Relaxed structures: Cd6Te5Se

Films of Cd6Te5Se with (10-10) faces were cut to different thicknesses. Each has the bulk's composition, and bare surfaces. Indices refer to the conventional cell of the ordered crystal (P31m). On the hexagonal axes of the simpler crystal in which Te and Se aren't told apart, (10-10) is of the type {11-20}. The in-plane lattice was held at the bulk's, and all atoms relaxed.

The (10-10) surface of Cd6Te5Se (P31m), 6.9 Å film, relaxed in PBE (Quantum ESPRESSO):
12
Lattice="8.023 0 0 0 7.594 0 0 0 17.6249" pbc="T T F"
Te 6.488 0.993 6.319
Te 1.482 4.777 6.333
Cd 0.916 7.435 6.98
Cd 7.053 3.634 7.067
Cd 5.459 0.024 8.812
Te 2.715 1.065 8.812
Cd 2.701 4.023 8.812
Se 5.384 4.834 8.812
Cd 7.053 3.634 10.558
Cd 0.916 7.435 10.645
Te 6.488 0.993 11.306
Te 1.482 4.777 11.292

The (10-10) surface of Cd6Te5Se (P31m), 13.9 Å film, relaxed in PBE (Quantum ESPRESSO):
24
Lattice="8.023 0 0 0 7.594 0 0 0 24.5622" pbc="T T F"
Te 6.533 0.957 6.267
Te 1.427 4.727 6.34
Cd 0.899 7.367 7.07
Cd 7.052 3.551 7.185
Cd 2.756 3.915 8.715
Cd 5.4 7.514 8.656
Te 2.731 1.008 8.829
Se 5.353 4.785 8.838
Te 6.666 1.01 11.02
Cd 6.621 3.897 11.079
Te 1.343 4.806 11.089
Cd 1.356 0.09 11.179
Cd 5.368 0.09 13.383
Te 2.654 1.01 13.542
Cd 2.61 3.897 13.484
Te 5.355 4.806 13.473
Te 6.742 1.008 15.733
Se 1.342 4.785 15.724
Cd 6.767 3.915 15.847
Cd 1.389 7.514 15.906
Cd 3.041 3.551 17.377
Cd 4.91 7.367 17.492
Te 5.439 4.727 18.222
Te 2.521 0.957 18.296

The (10-10) surface of Cd6Te5Se (P31m), 20.8 Å film, relaxed in PBE (Quantum ESPRESSO):
36
Lattice="8.023 0 0 0 7.594 0 0 0 31.4995" pbc="T T F"
Te 6.52 0.936 6.263
Te 1.426 4.7 6.345
Cd 0.89 7.345 7.047
Cd 7.047 3.528 7.181
Cd 2.747 3.9 8.73
Cd 5.4 7.494 8.661
Te 2.729 0.99 8.794
Se 5.35 4.764 8.835
Te 6.659 0.987 11.029
Cd 1.348 0.064 11.129
Cd 6.628 3.875 11.065
Te 1.348 4.781 11.112
Cd 5.366 0.066 13.406
Te 2.664 0.997 13.475
Cd 2.617 3.873 13.528
Te 5.35 4.789 13.456
Te 6.728 0.99 15.75
Cd 6.822 3.863 15.75
Se 1.348 4.773 15.75
Cd 1.34 7.476 15.75
Te 2.664 0.997 18.025
Cd 2.617 3.873 17.971
Te 5.35 4.789 18.044
Cd 5.366 0.066 18.093
Cd 1.348 0.064 20.371
Cd 6.628 3.875 20.434
Te 1.348 4.781 20.387
Te 6.659 0.987 20.471
Te 2.729 0.99 22.705
Se 5.35 4.764 22.664
Cd 2.747 3.9 22.769
Cd 5.4 7.494 22.839
Cd 7.047 3.528 24.318
Cd 0.89 7.345 24.452
Te 6.52 0.936 25.236
Te 1.426 4.7 25.155
